LaSi5 (Immm)

LaSi5 was modelled from LaGe5 (Immm) by replacing Ge by Si.

How was it computed?
Structure relaxed by r2SCAN in our DFT code. Relaxed separately: the hybrid HSE06 (our DFT code), PBEsol (our DFT code) and the machine-learned potential PET-OMAD-S.

Computing times, on virtual CPUs of a shared AMD EPYC server
Method | k-points | One run
r2SCAN (our DFT code) | 12×12×12 | 76 s on 1 CPU
r2SCAN (GPAW) | 12×12×12 | not given
PBEsol (our DFT code) | 12×12×12 | 52 s on 1 CPU
HSE06 (our DFT code) | 10×10×10 | 56 s on 8 CPUs
PET-OMAD-S | n/a | under 1 s on 1 CPU
One run is the wall time to compute the 6-atom cell from scratch, at fixed geometry with those k-points, plus any analysis of its bands, orbitals and charges, which differs between methods.

HSE06 tends to make a metal's bands too wide and its moments too large, so a GGA is often nearer to measurement. The density of states is a broadened average over interpolated bands, and can be 20% or more from the value at the Fermi level itself.

Where are the atoms?
Orthorhombic, Immm (No. 71), with a = 3.738 Å, b = 6.283 Å, c = 9.558 Å
Si 2d (0, 1/2, 0), 8l (0, 0.187, 0.323)
La 2a (0, 0, 0)

What does the calculation predict?
Property | Method and value
Formation energy (eV/atom) | r2SCAN gives −0.134, HSE06 gives −0.149, PBEsol gives −0.270, PET-OMAD-S gives −0.238
Volume per atom (Å³) | r2SCAN gives 18.70, HSE06 gives 18.49, PBEsol gives 18.00, PET-OMAD-S gives 17.79
Bulk modulus (GPa) | PBEsol gives 90, PET-OMAD-S gives 87
Density of states within 0.4 eV of E_F (states/eV per atom) | r2SCAN gives 0.42, HSE06 gives 0.37, PBEsol gives 0.46
Shear modulus (GPa) | PBEsol gives 49, PET-OMAD-S gives 56
Debye temperature from elasticity (K) | PBEsol gives 425, PET-OMAD-S gives 454

It has no band gap in r2SCAN. It has none in HSE06 either.

What is known of its stability?
At 0 K, r2SCAN finds no imaginary vibration at the zone centre.